Relaxed structures: MgCd2Zn2Te5

In MgCd2Zn2Te5, every Te atom was replaced by O or Se. Each began in the structure of MgCd2Zn2Te5, and the atoms and the lattice relaxed within its symmetry.

MgCd2Zn2Te5 (Imm2), relaxed in r2SCAN:
{"group": "Imm2", "cell": {"a": 4.481, "b": 4.486, "c": 32.021}, "sites": [["Cd", "2b", 0, 0.5, 0.3997], ["Cd", "2b", 0, 0.5, 0.5979], ["Mg", "2b", 0, 0.5, 0.2028], ["Te", "2a", 0, 0, 0.1516], ["Te", "2a", 0, 0, 0.3462], ["Te", "2a", 0, 0, 0.5444], ["Te", "2a", 0, 0, 0.7547], ["Te", "2a", 0, 0, 0.9533], ["Zn", "2b", 0, 0.5, 0.8006], ["Zn", "2b", 0, 0.5, 0.9988]]}

MgCd2Zn2O5 (Imm2), relaxed in PBEsol:
{"group": "Imm2", "cell": {"a": 3.337, "b": 3.344, "c": 23.965}, "sites": [["Cd", "2a", 0, 0, 0.3973], ["Cd", "2a", 0, 0, 0.6027], ["Mg", "2a", 0, 0, 0.7944], ["O", "2b", 0, 0.5, 0.1611], ["O", "2b", 0, 0.5, 0.3388], ["O", "2b", 0, 0.5, 0.5443], ["O", "2b", 0, 0.5, 0.7501], ["O", "2b", 0, 0.5, 0.9558], ["Zn", "2a", 0, 0, 0.2055], ["Zn", "2a", 0, 0, 0]]}

MgCd2Zn2Se5 (Imm2), relaxed in PBEsol:
{"group": "Imm2", "cell": {"a": 4.137, "b": 4.141, "c": 29.559}, "sites": [["Cd", "2b", 0, 0.5, 0.3994], ["Cd", "2b", 0, 0.5, 0.5982], ["Mg", "2b", 0, 0.5, 0.2033], ["Se", "2a", 0, 0, 0.1526], ["Se", "2a", 0, 0, 0.3452], ["Se", "2a", 0, 0, 0.544], ["Se", "2a", 0, 0, 0.7546], ["Se", "2a", 0, 0, 0.9538], ["Zn", "2b", 0, 0.5, 0.8], ["Zn", "2b", 0, 0.5, 0.9989]]}
